Relaxed structures: PtGe

Films of PtGe with (001) faces were cut to different thicknesses. Each has the bulk's composition, and bare surfaces. The in-plane lattice was held at the bulk's, and all atoms relaxed.

The (001) surface of PtGe (Pnma), 6.1 Å film, relaxed in r2SCAN (VASP):
8
Lattice="5.7766 0 0 0 3.7174 0 0 0 17.9953" pbc="T T F"
Ge 4.36 0.929 6.417
Pt 2.979 2.788 7.589
Pt 5.695 2.788 7.613
Ge 1.46 0.929 8.215
Ge 4.317 2.788 9.78
Pt 0.082 0.929 10.382
Pt 2.797 0.929 10.406
Ge 1.416 2.788 11.579

The (001) surface of PtGe (Pnma), 6.1 Å film, relaxed in PBEsol (GPAW):
8
Lattice="5.7408 0 0 0 3.7098 0 0 0 17.9953" pbc="T T F"
Ge 4.323 0.927 6.435
Pt 2.955 2.782 7.599
Pt 5.663 2.782 7.615
Ge 1.445 0.927 8.222
Ge 4.296 2.782 9.773
Pt 0.077 0.927 10.38
Pt 2.785 0.927 10.397
Ge 1.418 2.782 11.56

The (001) surface of PtGe (Pnma), 9.1 Å film, relaxed in r2SCAN (VASP):
12
Lattice="5.7766 0 0 0 3.7174 0 0 0 21.0318" pbc="T T F"
Ge 4.043 0.929 6.328
Pt 5.695 2.788 7.364
Pt 2.933 2.788 7.648
Ge 1.244 0.929 8.243
Ge 4.56 2.788 9.566
Pt 2.803 0.929 10.171
Pt 5.692 0.929 10.861
Ge 1.671 2.788 11.466
Ge 4.133 0.929 12.789
Pt 0.044 2.788 13.384
Pt 2.806 2.788 13.668
Ge 1.154 0.929 14.703

The (001) surface of PtGe (Pnma), 12.1 Å film, relaxed in r2SCAN (VASP):
16
Lattice="5.7766 0 0 0 3.7174 0 0 0 24.0682" pbc="T T F"
Ge 4.059 0.929 6.357
Pt 5.752 2.788 7.327
Pt 2.978 2.788 7.696
Ge 1.251 0.929 8.275
Ge 4.656 2.788 9.548
Pt 2.878 0.929 10.167
Pt 5.762 0.929 10.839
Ge 1.778 2.788 11.48
Ge 3.999 0.929 12.588
Pt 0.015 2.788 13.229
Pt 2.898 2.788 13.901
Ge 1.12 0.929 14.52
Ge 4.525 2.788 15.794
Pt 2.798 0.929 16.372
Pt 0.024 0.929 16.741
Ge 1.718 2.788 17.711

The (001) surface of PtGe (Pnma), 12.1 Å film, relaxed in PBEsol (GPAW):
16
Lattice="5.7408 0 0 0 3.7098 0 0 0 24.0682" pbc="T T F"
Ge 4.02 0.927 6.432
Pt 5.693 2.782 7.328
Pt 2.923 2.782 7.755
Ge 1.2 0.927 8.324
Ge 4.641 2.782 9.574
Pt 2.881 0.927 10.167
Pt 0.011 0.927 10.86
Ge 1.786 2.782 11.485
Ge 3.955 0.927 12.583
Pt 5.73 2.782 13.209
Pt 2.859 2.782 13.901
Ge 1.1 0.927 14.494
Ge 4.541 2.782 15.744
Pt 2.818 0.927 16.313
Pt 0.048 0.927 16.74
Ge 1.72 2.782 17.636

The (001) surface of PtGe (Pnma), 15.2 Å film, relaxed in r2SCAN (VASP):
20
Lattice="5.7766 0 0 0 3.7174 0 0 0 27.1046" pbc="T T F"
Ge 4.038 0.929 6.328
Pt 5.734 2.788 7.319
Pt 2.964 2.788 7.68
Ge 1.244 0.929 8.235
Ge 4.637 2.788 9.537
Pt 2.84 0.929 10.149
Pt 5.731 0.929 10.857
Ge 1.738 2.788 11.467
Ge 3.934 0.929 12.553
Pt 5.748 2.788 13.24
Pt 2.859 2.788 13.865
Ge 1.045 0.929 14.552
Ge 4.626 2.788 15.638
Pt 2.842 0.929 16.248
Pt 5.728 0.929 16.956
Ge 1.749 2.788 17.567
Ge 4.132 0.929 18.87
Pt 0.076 2.788 19.425
Pt 2.846 2.788 19.785
Ge 1.15 0.929 20.777

The (001) surface of PtGe (Pnma), 15.2 Å film, relaxed in PBEsol (GPAW):
20
Lattice="5.7408 0 0 0 3.7098 0 0 0 27.1046" pbc="T T F"
Ge 3.998 0.927 6.402
Pt 5.677 2.782 7.324
Pt 2.912 2.782 7.739
Ge 1.193 0.927 8.296
Ge 4.623 2.782 9.566
Pt 2.853 0.927 10.157
Pt 5.73 0.927 10.874
Ge 1.76 2.782 11.477
Ge 3.914 0.927 12.567
Pt 5.707 2.782 13.218
Pt 2.837 2.782 13.887
Ge 1.044 0.927 14.538
Ge 4.631 2.782 15.628
Pt 2.859 0.927 16.231
Pt 5.724 0.927 16.948
Ge 1.753 2.782 17.539
Ge 4.064 0.927 18.809
Pt 0.042 2.782 19.366
Pt 2.807 2.782 19.781
Ge 1.127 0.927 20.702
